Relaxed structures: InSiTe3

A uniaxial stress strained InSiTe3 along [1-100]. Positive strain is tensile. The atoms and the rest of the lattice relaxed, so that the only stress is the imposed one.

InSiTe3 (P-31m), -0.8% uniaxial strain along [1-100], relaxed in HSE06+D3 (VASP):
{"group": "C2/m", "cell": {"a": 7.065, "b": 12.114, "c": 7.31, "beta": 90.08}, "sites": [["In", "4g", 0, 0.333, 0], ["Si", "4i", 0.0006, 0, 0.1576], ["Te", "4i", 0.1609, 0.5, 0.7416], ["Te", "8j", 0.1694, 0.17, 0.7412]]}

InSiTe3 (P-31m), -0.8% uniaxial strain along [1-100], relaxed in rVV10 (our DFT code):
{"group": "C2/m", "cell": {"a": 7.227, "b": 12.387, "c": 7.167, "beta": 90.15}, "sites": [["In", "4g", 0, 0.3332, 0], ["Si", "4i", 0.0007, 0, 0.1634], ["Te", "4i", 0.1627, 0.5, 0.7286], ["Te", "8j", 0.1683, 0.1691, 0.7286]]}

InSiTe3 (P-31m), -0.8% uniaxial strain along [1-100], relaxed in r2SCAN+D3(BJ) (our DFT code):
{"group": "C2/m", "cell": {"a": 7.09, "b": 12.154, "c": 7.228, "beta": 90.14}, "sites": [["In", "4g", 0, 0.3331, 0], ["Si", "4i", 0.0007, 0, 0.1597], ["Te", "4i", 0.1612, 0.5, 0.7377], ["Te", "8j", 0.1691, 0.1698, 0.7375]]}

InSiTe3 (P-31m), -1.6% uniaxial strain along [1-100], relaxed in HSE06+D3 (VASP):
{"group": "C2/m", "cell": {"a": 7.081, "b": 12.016, "c": 7.323, "beta": 90.18}, "sites": [["In", "4g", 0, 0.3328, 0], ["Si", "4i", 0.0012, 0, 0.1573], ["Te", "4i", 0.1609, 0.5, 0.7417], ["Te", "8j", 0.1693, 0.1705, 0.741]]}

InSiTe3 (P-31m), -1.6% uniaxial strain along [1-100], relaxed in rVV10 (our DFT code):
{"group": "C2/m", "cell": {"a": 7.244, "b": 12.287, "c": 7.181, "beta": 90.31}, "sites": [["In", "4g", 0, 0.333, 0], ["Si", "4i", 0.0013, 0, 0.1631], ["Te", "4i", 0.1626, 0.5, 0.7286], ["Te", "8j", 0.168, 0.1696, 0.7287]]}

InSiTe3 (P-31m), -1.6% uniaxial strain along [1-100], relaxed in r2SCAN+D3(BJ) (our DFT code):
{"group": "C2/m", "cell": {"a": 7.106, "b": 12.056, "c": 7.241, "beta": 90.27}, "sites": [["In", "4g", 0, 0.3329, 0], ["Si", "4i", 0.0013, 0, 0.1595], ["Te", "4i", 0.1612, 0.5, 0.7378], ["Te", "8j", 0.1689, 0.1702, 0.7374]]}

InSiTe3 (P-31m), -2.4% uniaxial strain along [1-100], relaxed in HSE06+D3 (VASP):
{"group": "C2/m", "cell": {"a": 7.097, "b": 11.918, "c": 7.332, "beta": 90.32}, "sites": [["In", "4g", 0, 0.3326, 0], ["Si", "4i", 0.0017, 0, 0.1572], ["Te", "4i", 0.1609, 0.5, 0.7415], ["Te", "8j", 0.1691, 0.171, 0.7407]]}

InSiTe3 (P-31m), -2.4% uniaxial strain along [1-100], relaxed in rVV10 (our DFT code):
{"group": "C2/m", "cell": {"a": 7.262, "b": 12.187, "c": 7.196, "beta": 90.49}, "sites": [["In", "4g", 0, 0.3329, 0], ["Si", "4i", 0.002, 0, 0.1628], ["Te", "4i", 0.1626, 0.5, 0.7285], ["Te", "8j", 0.1678, 0.1701, 0.7288]]}

InSiTe3 (P-31m), -2.4% uniaxial strain along [1-100], relaxed in r2SCAN+D3(BJ) (our DFT code):
{"group": "C2/m", "cell": {"a": 7.122, "b": 11.958, "c": 7.252, "beta": 90.43}, "sites": [["In", "4g", 0, 0.3328, 0], ["Si", "4i", 0.0019, 0, 0.1592], ["Te", "4i", 0.1611, 0.5, 0.7376], ["Te", "8j", 0.1687, 0.1707, 0.7372]]}

InSiTe3 (P-31m), -2.4% uniaxial strain along [1-100], relaxed in vdW-DF2 (VASP):
{"group": "C2/m", "cell": {"a": 7.477, "b": 12.547, "c": 7.557, "beta": 90.26}, "sites": [["In", "4g", 0, 0.3326, 0], ["Si", "4i", 0.0017, 0, 0.1572], ["Te", "4i", 0.1675, 0.5, 0.7376], ["Te", "8j", 0.1653, 0.1678, 0.7368]]}

InSiTe3 (P-31m), -2.4% uniaxial strain along [1-100], relaxed in LDA (CP2K):
{"group": "C2/m", "cell": {"a": 7.056, "b": 11.847, "c": 7.063, "beta": 90.53}, "sites": [["In", "4g", 0, 0.333, 0], ["Si", "4i", 0.0019, 0, 0.1622], ["Te", "4i", 0.1591, 0.5, 0.7302], ["Te", "8j", 0.1698, 0.1718, 0.7305]]}

InSiTe3 (P-31m), -2.4% uniaxial strain along [1-100], other dimensions held, relaxed in HSE06+D3 (VASP):
{"group": "C2/m", "cell": {"a": 7.05, "b": 11.918, "c": 7.298, "beta": 90.0}, "sites": [["In", "4g", 0, 0.3326, 0], ["Si", "4i", 0.0008, 0, 0.1578], ["Te", "4i", 0.1611, 0.5, 0.7399], ["Te", "8j", 0.1706, 0.1711, 0.7391]]}

InSiTe3 (P-31m), -2.4% uniaxial strain along [1-100], other dimensions held, relaxed in rVV10 (our DFT code):
{"group": "C2/m", "cell": {"a": 7.209, "b": 12.187, "c": 7.152, "beta": 90.0}, "sites": [["In", "4g", 0, 0.3328, 0], ["Si", "4i", 0.0009, 0, 0.1636], ["Te", "4i", 0.1629, 0.5, 0.7271], ["Te", "8j", 0.1697, 0.1701, 0.7268]]}

InSiTe3 (P-31m), -2.4% uniaxial strain along [1-100], other dimensions held, relaxed in r2SCAN+D3(BJ) (our DFT code):
{"group": "C2/m", "cell": {"a": 7.074, "b": 11.958, "c": 7.215, "beta": 90.0}, "sites": [["In", "4g", 0, 0.3327, 0], ["Si", "4i", 0.0008, 0, 0.8401], ["Te", "4i", 0.1616, 0.5, 0.2639], ["Te", "8j", 0.1705, 0.1708, 0.2645]]}
